Crystal record: Mg2Pb2TeSe3 (R3m)

This crystal was built from MgZnSe2 (R3m; itself made from ZnS by substitution) by replacing 25% of the Se by Te in an ordered pattern, then replacing Zn by Pb.

How was it computed?
We optimised the atoms and lattice with plane-wave PBEsol in our DFT code, keeping the symmetry. We then ran the hybrid PBE0 (VASP) on the result. For comparison we relaxed it with the machine-learned potential PET-OMat-S.

Computing times, on virtual CPUs of a shared Intel Xeon (Granite Rapids) server
Method | k-points | One run
PBEsol (our DFT code) | 5×5×5 | 91 s on 1 CPU
PBE0 (VASP) | 3×3×3 | not given
PET-OMat-S | n/a | under 1 s on 1 CPU
One run is the wall time to compute the 8-atom cell from scratch, at fixed geometry with those k-points, plus any analysis of its bands, orbitals and charges, which differs between methods.

A machine-learned potential finds that this structure, once disturbed, distorts and gains at least 53 meV per atom. The PBE0 k-mesh misses a band edge, which was reached by a step of 0.61 eV along the PBEsol bands. Spin-orbit coupling is left out of the properties listed below, though the crystal holds Pb and Te.

Where are the atoms?
{"space_group": "R3m (No. 160, hexagonal axes)", "abc_angstrom": [4.423, 4.423, 47.881], "angles": [90, 90, 120], "sites": [["Mg", "3a", 0, 0, 0.2512], ["Mg", "3a", 0, 0, 0.7459], ["Pb", "3a", 0, 0, 0.9971], ["Pb", "3a", 0, 0, 0.5024], ["Te", "3a", 0, 0, 0.4335], ["Se", "3a", 0, 0, 0.9318], ["Se", "3a", 0, 0, 0.1967], ["Se", "3a", 0, 0, 0.6915]]}

What is known of its stability?
At 0 K, PBEsol finds a vibration that is very soft or unstable.

What does the calculation predict?
Band gap (eV): PBEsol gives 1.05, PBE0 gives 2.29
Formation energy (eV/atom): PBEsol gives −0.624, PET-OMat-S gives −0.707
Volume per atom (Å³): PBEsol gives 33.80, PET-OMat-S gives 35.32
Harmonic-mean electron mass (m_e): PBEsol gives 0.473

In PBEsol the gap is nearly direct; the valence edge is mainly Se p and Te p; the conduction edge is mainly Pb p.